Relaxed structures: Cr3NiP4

The Cr and Ni atoms of Cr3NiP4 were arranged in different patterns on the sites that they share. All patterns used one cell of 16 atoms with 8 of these sites, and the atoms and the lattice relaxed.

Cr3NiP4 (Pm), spin-polarized, relaxed in PBEsol (VASP):
{"group": "Pm", "cell": {"a": 5.269, "b": 3.035, "c": 5.893, "beta": 90.02}, "sites": [["Cr", "1a", 0.0129, 0, 0.3927], ["Cr", "1b", 0.4975, 0.5, 0.9074], ["Cr", "1b", 0.9995, 0.5, 0.0068], ["Ni", "1a", 0.5115, 0, 0.5075], ["P", "1a", 0.1876, 0, 0.7628], ["P", "1a", 0.6964, 0, 0.1362], ["P", "1b", 0.315, 0.5, 0.2702], ["P", "1b", 0.8186, 0.5, 0.6391]]}
